CdCoF4 (I41/a)

The starting structure is that of CaZnF4 (I41/a), with Zn replaced by Co, and Ca replaced by Cd.

VASP relaxed the atoms and the lattice in PBE+U, with PBE PAW potentials (F, Co, Cd), a 520 eV cutoff, Gaussian smearing of 0.05 eV, U = 3.32 eV on Co d and 6×6×6 k-points along the computed cell's own vectors. r2SCAN was run once at that geometry, with no U, from the same starting spins. The spins are collinear and spin–orbit coupling is left out, so no moment has an orbital part. An atom's moment is the part within a sphere round it, so the atoms' moments needn't add up to the cell's. In a test, such moments on V to Ni lay typically 0.2 to 0.4 μB from measured ordered moments. In a test, a search of spin orders like the one below ended with antiparallel spins for three in four known antiferromagnets, and with parallel ones for seven in eight ferromagnets.

Computing times, on virtual CPUs of a shared Intel Xeon server
Method | k-points | Work | Runs | Total CPU time
PBE+U (VASP) | 6×6×6 | 1 cell of 12 atoms, relaxed | 7 | 10 h
r2SCAN (VASP) | 6×6×6 | 1 cell of 12 atoms, fixed geometry | 1 | 78 min
A total includes any relaxation, mostly from another method's geometry, and further runs for band edges, spin states, other properties or references, whose cells and meshes can differ.

A machine-learned potential finds that the relaxed structure, once disturbed, distorts and gains about 8 meV per atom or more. The PBE+U formation energy is against the pure elements, each relaxed by the same method but with no U on Co. It includes the fitted corrections of Wang et al. (2021) that the Materials Project uses: −0.462 eV for each F and −1.638 eV for each Co. In a test on known compounds, such values lay typically 0.05 eV per atom from measured enthalpies, and over 0.18 in one case of ten. It doesn't show whether the crystal is stable against other compounds.

The crystal is tetragonal (I41/a). Its 12-atom cell in JSON:
{"lattice_angstrom": [[-2.6569, 2.6569, 5.5021], [2.6569, -2.6569, 5.5021], [2.6569, 2.6569, -5.5021]], "species": ["F", "F", "F", "F", "F", "F", "F", "F", "Co", "Co", "Cd", "Cd"], "fractional": [[0.3499, 0.906, 0.9453], [0.656, 0.2107, 0.0562], [0.1545, 0.5999, 0.9438], [0.9607, 0.4045, 0.0547], [0.7893, 0.8455, 0.4453], [0.5955, 0.6501, 0.5562], [0.094, 0.0393, 0.4438], [0.4001, 0.344, 0.5547], [0.25, 0.75, 0.5], [0.5, 0.5, 0.0], [0.75, 0.25, 0.5], [0.0, 0.0, 0.0]]}

Spin moments in μB, in the same order of atoms:
PBE+U: 0.02 −0.02 −0.02 0.02 −0.02 0.02 0.02 −0.02 2.79 −2.79 0.00 0.00
r2SCAN: 0.03 −0.03 −0.03 0.03 −0.03 0.03 0.03 −0.03 2.76 −2.76 0.00 0.00

Property | Method and value
Net spin moment of the 12-atom cell | PBE+U gives 0.00 μB, r2SCAN gives 0.00 μB
Formation energy | PBE+U gives −2.397 eV/atom
Volume | PBE+U gives 12.95 Å³ per atom

In PBE+U the state given has antiparallel spins that cancel, and a gap at the computed k-points. Its spins started with sizes of 4 μB on Co. The crystal was first relaxed from a start with parallel spins, and two other patterns of signs were then tried at that geometry. The lower lay 2 meV per atom of Co below the first state, so it was relaxed in its turn and is the one given. The first had parallel spins, with a net moment of 6.00 μB for this cell. So small a difference leaves the true order open. The relaxation kept the symmetry of the atoms and their starting spins. Any distortions of under 0.02 Å were then averaged out.